Relaxed structures: Sc4AlN5

In Sc4AlN5, every Al atom was replaced by Ga, Y or In. Each began in the structure of Sc4AlN5, and the atoms and the lattice relaxed within its symmetry.

Sc4GaN5 (I4/m), relaxed in r2SCAN (VASP):
{"group": "I4/m", "cell": {"a": 7.046, "c": 4.481}, "sites": [["Ga", "2b", 0, 0, 0.5], ["N", "2a", 0, 0, 0], ["N", "8h", 0.0997, 0.297, 0.5], ["Sc", "8h", 0.0999, 0.298, 0]]}
